Relaxed structures: HfNbTi2O8

One point defect at a time was put into HfNbTi2O8: O vacancy (next to 1 Hf, 1 Nb and 1 Ti); O vacancy (next to 1 Hf and 2 Ti); O interstitial. The perfect cell has 36 atoms. Its lattice was held, and the atoms relaxed.

HfNbTi2O8 (C222), spin-polarized, relaxed in r2SCAN:
{"group": "C222", "cell": {"a": 5.512, "b": 9.924, "c": 5.509}, "sites": [["Hf", "2d", 0, 0, 0.5], ["Nb", "2b", 0, 0.5, 0], ["O", "4g", 0, 0.295, 0], ["O", "4h", 0, 0.2116, 0.5], ["O", "8l", 0.2461, 0.4527, 0.7558], ["Ti", "4k", 0.25, 0.25, 0.7462]]}

A neutral O vacancy (next to 1 Hf, 1 Nb and 1 Ti) in HfNbTi2O8 (C222), 36-atom cell, spin-polarized, relaxed in r2SCAN:
35
Lattice="5.5118 0 -5.5087 -2.7559 -4.9622 -5.5087 -2.7559 4.9622 -5.5087" pbc="T T T"
Ti 1.374 -2.484 -12.395
O -1.348 0.465 -12.373
O 1.407 -0.467 -12.314
O 2.724 -2.937 -10.967
O -0.044 -2.027 -11.047
Nb -5.491 0.008 -11.014
Nb -0.009 0.007 -11.013
O -0.016 2.041 -10.996
O 1.356 0.478 -9.67
O 1.413 4.495 -9.669
Ti -1.382 -2.515 -9.614
O -1.321 -0.452 -9.631
O -4.131 0.442 -9.632
Ti 1.391 2.478 -9.615
O 0.032 -2.85 -8.306
Hf 2.759 -0.016 -8.267
O 2.772 2.096 -8.28
O 0.004 2.893 -8.258
O -2.718 -2.1 -8.237
O 2.797 -2.114 -8.227
Hf -2.723 0.002 -8.233
O -2.688 2.049 -8.227
Ti 1.37 -2.471 -6.897
O 1.314 -0.49 -6.903
O 4.16 0.462 -6.851
Ti -1.356 2.469 -6.889
O -1.392 4.568 -6.843
O -0.059 -2.065 -5.563
Nb -0.076 0.018 -5.582
O -0.07 2.029 -5.548
O -2.761 2.945 -5.522
O -1.397 -0.504 -4.199
O 1.34 0.515 -4.189
Ti -1.37 -2.495 -4.109
Hf 2.742 0.018 -2.781

A neutral O vacancy (next to 1 Hf, 1 Nb and 1 Ti) in HfNbTi2O8 (C222), 36-atom cell, spin-polarized, relaxed in PBEsol (doubtful):
35
Lattice="5.5017 0 -5.4957 -2.7509 -4.9265 -5.4957 -2.7509 4.9265 -5.4957" pbc="T T T"
Ti 1.376 -2.466 -12.375
O 1.415 -0.463 -12.277
O -1.35 0.459 -12.343
O -0.038 -2.03 -11.024
Nb -5.482 0.012 -10.981
Nb -0.005 0.008 -10.985
O -0.016 2.037 -10.975
O 2.744 2.919 -10.991
O 2.721 -2.898 -10.941
Ti -1.388 -2.496 -9.616
O -1.317 -0.456 -9.608
O -4.111 0.437 -9.608
O 1.359 0.482 -9.646
Ti 1.378 2.464 -9.592
O 1.401 4.471 -9.649
O 0.025 -2.816 -8.287
O 2.767 2.102 -8.252
O -2.713 -2.102 -8.206
O 2.788 -2.106 -8.215
Hf -2.709 0.001 -8.206
Hf 2.755 -0.01 -8.245
O -2.688 2.054 -8.205
O 0.013 2.858 -8.241
Ti 1.361 -2.465 -6.901
O 1.296 -0.478 -6.889
Ti -1.356 2.464 -6.868
O 4.145 0.463 -6.834
O -1.395 4.522 -6.837
O -0.066 -2.058 -5.55
Nb -0.059 0.001 -5.548
O -0.067 2.021 -5.531
O -1.392 -0.488 -4.198
O 1.335 0.493 -4.192
Ti -1.362 -2.496 -4.095
Hf 2.737 0.019 -2.77

A neutral O vacancy (next to 1 Hf and 2 Ti) in HfNbTi2O8 (C222), 36-atom cell, spin-polarized, relaxed in r2SCAN:
35
Lattice="5.5118 0 -5.5087 -2.7559 -4.9622 -5.5087 -2.7559 4.9622 -5.5087" pbc="T T T"
Hf -2.766 0.003 -13.755
Ti 1.335 -2.493 -12.376
O 1.386 -0.49 -12.375
O -1.354 0.48 -12.368
O -0.013 -2.023 -11.008
Nb -0.013 -0.016 -11.008
O -0.013 2.035 -11.008
O 2.733 2.935 -11.021
O 1.359 4.511 -9.692
Ti -1.361 -2.493 -9.64
O -1.413 -0.49 -9.64
O -4.199 0.489 -9.648
O 1.327 0.48 -9.647
Ti 1.352 2.484 -9.623
O 2.715 -2.096 -8.277
Hf -2.769 0.043 -8.253
Hf 2.739 0.003 -8.26
O -2.769 2.114 -8.253
O 2.805 2.11 -8.273
O -0.076 -2.852 -8.233
O 0.014 2.866 -8.229
Ti 1.377 -2.478 -6.884
O -1.339 0.489 -6.859
O 4.201 0.453 -6.91
Ti -1.379 2.484 -6.887
O 1.37 -0.451 -6.815
O -1.368 4.492 -6.803
O -2.758 -2.916 -5.561
O -0.004 -2.027 -5.486
Nb -0.015 -0.009 -5.487
Nb 5.5 -0.009 -5.512
O -0.025 2.047 -5.437
O -1.415 -0.47 -4.195
Ti -1.404 -2.478 -4.112
O 1.283 0.453 -4.088

A neutral O vacancy (next to 1 Hf and 2 Ti) in HfNbTi2O8 (C222), 36-atom cell, spin-polarized, relaxed in PBEsol (doubtful):
35
Lattice="5.5017 0 -5.4957 -2.7509 -4.9265 -5.4957 -2.7509 4.9265 -5.4957" pbc="T T T"
Ti 1.331 -2.471 -12.346
O 1.39 -0.475 -12.348
O -1.342 0.459 -12.33
O -0.013 -2.048 -10.982
Nb -0.013 -0.057 -10.982
O -0.013 2.022 -10.982
O 2.718 2.904 -11.002
O 1.34 4.475 -9.686
Ti -1.357 -2.471 -9.618
O -1.417 -0.475 -9.616
O -4.193 0.492 -9.627
O 1.316 0.459 -9.633
Ti 1.343 2.461 -9.608
O 2.777 2.107 -8.265
Hf -0.009 -4.921 -8.226
O -0.053 -2.82 -8.202
O 2.718 -2.097 -8.246
Hf 2.733 0.005 -8.241
Hf -2.764 0.053 -8.234
O -2.764 2.125 -8.234
O 0.006 2.829 -8.221
Ti 1.381 -2.465 -6.859
O 4.216 0.465 -6.921
Ti -1.375 2.467 -6.875
O 1.384 -0.452 -6.782
O -1.336 0.492 -6.841
O -1.351 4.461 -6.775
O -2.753 -2.878 -5.541
O 0.006 -2.023 -5.466
Nb -0.017 -0.005 -5.473
Nb 5.492 -0.005 -5.499
O -0.025 2.049 -5.431
O -1.427 -0.466 -4.197
Ti -1.403 -2.459 -4.098
O 1.259 0.465 -4.051

A neutral O interstitial in HfNbTi2O8 (C222), 36-atom cell, spin-polarized, relaxed in r2SCAN:
37
Lattice="5.5118 0 -5.5087 -2.7559 -4.9622 -5.5087 -2.7559 4.9622 -5.5087" pbc="T T T"
O 0.639 -0.364 -14.507
Ti 1.371 -2.491 -12.388
O -1.272 0.508 -12.412
O 1.528 -0.427 -12.138
O -0.014 -2.01 -11.025
Nb 0.06 0.027 -11.007
O -0.023 2.083 -11.014
O 2.726 2.919 -11.027
O 2.7 -2.906 -10.805
Nb -5.294 0.06 -10.777
O -3.46 0.878 -10.347
O 1.126 4.513 -9.882
Ti -1.375 -2.419 -9.567
O -1.295 -0.46 -9.618
O 1.32 0.568 -9.608
Ti 1.353 2.59 -9.642
Hf -2.937 0.06 -8.447
Hf -0.007 -4.92 -8.275
O -0.04 2.914 -8.26
O 0.033 -2.81 -8.239
O -2.73 -2.058 -8.206
O 2.78 -2.002 -8.227
Hf 2.834 0.091 -8.245
O -2.879 2.162 -8.249
O 2.748 2.155 -8.205
Ti 1.468 -2.42 -6.946
O 1.393 -0.345 -6.859
O -1.368 0.558 -6.942
O 4.247 0.572 -6.859
Ti -1.471 2.547 -6.912
O -1.459 4.503 -6.883
O 0.063 -1.829 -5.561
Nb -0.016 0.181 -5.613
O -0.039 2.18 -5.519
Ti -1.249 -2.358 -4.262
O -1.363 -0.354 -4.259
O 1.282 0.584 -4.128

A neutral O interstitial in HfNbTi2O8 (C222), 36-atom cell, spin-polarized, relaxed in PBEsol (doubtful):
37
Lattice="5.5017 0 -5.4957 -2.7509 -4.9265 -5.4957 -2.7509 4.9265 -5.4957" pbc="T T T"
O 0.62 -0.356 -14.46
O -1.275 0.507 -12.378
Ti 1.37 -2.47 -12.345
O 1.529 -0.428 -12.109
O -0.015 -2.004 -10.996
Nb 0.058 0.035 -10.978
O -0.012 2.078 -10.992
O 2.724 2.892 -10.997
O 2.69 -2.875 -10.793
Nb -5.288 0.057 -10.757
O -3.462 0.866 -10.327
O 1.119 4.485 -9.867
O -1.295 -0.448 -9.6
O 1.321 0.565 -9.582
Ti 1.37 2.575 -9.607
Ti -1.374 -2.402 -9.542
Hf -2.941 0.06 -8.432
Hf -0.006 -4.881 -8.257
O 0.03 -2.777 -8.226
O -2.726 -2.054 -8.197
O 2.778 -2 -8.219
Hf 2.834 0.087 -8.225
O 2.745 2.149 -8.182
O -2.869 2.153 -8.23
O -0.032 2.881 -8.242
Ti 1.46 -2.397 -6.913
O -1.369 0.543 -6.931
Ti -1.458 2.525 -6.9
O -1.461 4.473 -6.878
O 1.397 -0.343 -6.847
O 4.242 0.556 -6.836
Nb -0.015 0.175 -5.605
O 0.071 -1.826 -5.547
O -0.037 2.172 -5.508
O -1.36 -0.35 -4.251
Ti -1.269 -2.336 -4.231
O 1.28 0.575 -4.119
